Pb2ZnSnSe4 (P2/m)

This crystal was built from Pb2CdSnSe4 (P2/m) by replacing Cd by Zn.

We optimised the atoms and lattice with plane-wave r2SCAN, keeping the symmetry. For comparison we relaxed it with PBEsol and the machine-learned potential PET-OMAD-S.

Computing times, on virtual CPUs of a shared AMD EPYC server
Method | k-points | One run
r2SCAN | 5×9×5 | 70 s on 1 CPU
PBEsol | 5×9×5 | 48 s on 1 CPU
HSE06 | 5×9×5 | 52 s on 8 CPUs
HISS | 5×9×5 | 53 s on 8 CPUs
PET-OMAD-S | n/a | under 1 s on 1 CPU
One run is the wall time to compute the 8-atom cell from scratch, at fixed geometry with those k-points, plus any analysis of its bands, orbitals and charges, which differs between methods.

A machine-learned potential finds that this structure, once disturbed, distorts and gains at least 26 meV per atom. The density of states is a broadened average over interpolated bands, and can be 20% or more from the value at the Fermi level itself.

The crystal is monoclinic (P2/m). Its primitive cell in JSON:
{"lattice_angstrom": [[7.2303, 0.0, 0.014], [0.0, 4.1793, 0.0], [-2.4121, 0.0, 6.905]], "species": ["Se", "Se", "Se", "Se", "Zn", "Sn", "Pb", "Pb"], "fractional": [[0.225, 0.0, 0.7195], [0.775, 0.0, 0.2805], [0.2405, 0.5, 0.2708], [0.7595, 0.5, 0.7292], [0.0, 0.5, 0.5], [0.5, 0.0, 0.5], [0.0, 0.0, 0.0], [0.5, 0.5, 0.0]]}

Formation energy (eV/atom): r2SCAN gives −0.518, PBEsol gives −0.433, PET-OMAD-S gives −0.444
Volume per atom (Å³): r2SCAN gives 26.10, PBEsol gives 25.21, PET-OMAD-S gives 25.14
Bulk modulus (GPa): PBEsol gives 58, PET-OMAD-S gives 54
Density of states at E_F (states/eV per atom): r2SCAN gives 0.05, PBEsol gives 0.10
Shear modulus (GPa): PBEsol gives 23, PET-OMAD-S gives 21

It has no band gap in r2SCAN, and the states at the Fermi level are mainly Se p and Pb p. It has none in HSE06 or HISS either.

At 0 K, PBEsol finds it unstable, with imaginary vibration at the zone centre (down to 40i cm⁻¹).